Tetragonal V5In4 from first principles

V5In4 was built from V5Al4 (I4/mmm) by replacing Al by In.

Structure relaxed by r2SCAN in the program VASP. Also run on that structure: optB88-vdW (VASP). Relaxed separately: PBEsol (Quantum ESPRESSO) and the machine-learned potential PET-OMat-S.

Computing times, on virtual CPUs of a shared AMD EPYC server
Method | k-points | One run
r2SCAN (VASP) | 11×11×11 | not given
r2SCAN (GPAW) | 11×11×11 | 15 min on 8 CPUs
PBEsol (Quantum ESPRESSO) | 11×11×11 | not given
optB88-vdW (VASP) | 11×11×11 | not given
MS-PBEl (VASP) | 11×11×11 | not given
PET-OMat-S | n/a | under 1 s on 1 CPU
One run is the wall time to compute the 9-atom cell from scratch, at fixed geometry with those k-points, plus any analysis of its bands, orbitals and charges, which differs between methods.

The density of states is a broadened average over interpolated bands, and can be 20% or more from the value at the Fermi level itself.

The crystal is tetragonal (I4/mmm). Its primitive cell in POSCAR format:
V5In4
1.0
0.9668 -3.5394 0
-5.7402 -3.4696 0
-0.4834 1.7697 -6.4516
In V
4 5
Direct
0.688 0.312 0.688
0.312 0.688 0.312
0 0.688 0.688
0 0.312 0.312
0 0 0
0.6703 0 0.3407
0.3297 0 0.6593
0.3297 0.3407 0
0.6703 0.6593 0

Method | Formation energy (eV/atom) | Volume per atom (Å³) | Bulk modulus (GPa) | Density of states at E_F (states/eV per atom)
r2SCAN | 0.184 | 16.97 | n/a | 0.55
PBEsol | 0.223 | 16.51 | n/a | 0.63
PET-OMat-S | 0.258 | 17.35 | 110 | n/a
optB88-vdW | n/a | n/a | n/a | 0.64

It has no band gap in r2SCAN, and the states at the Fermi level are mainly V d.

At 0 K, PET-OMat-S finds no imaginary vibration in a supercell of 72 atoms. In r2SCAN it is unstable against its elements.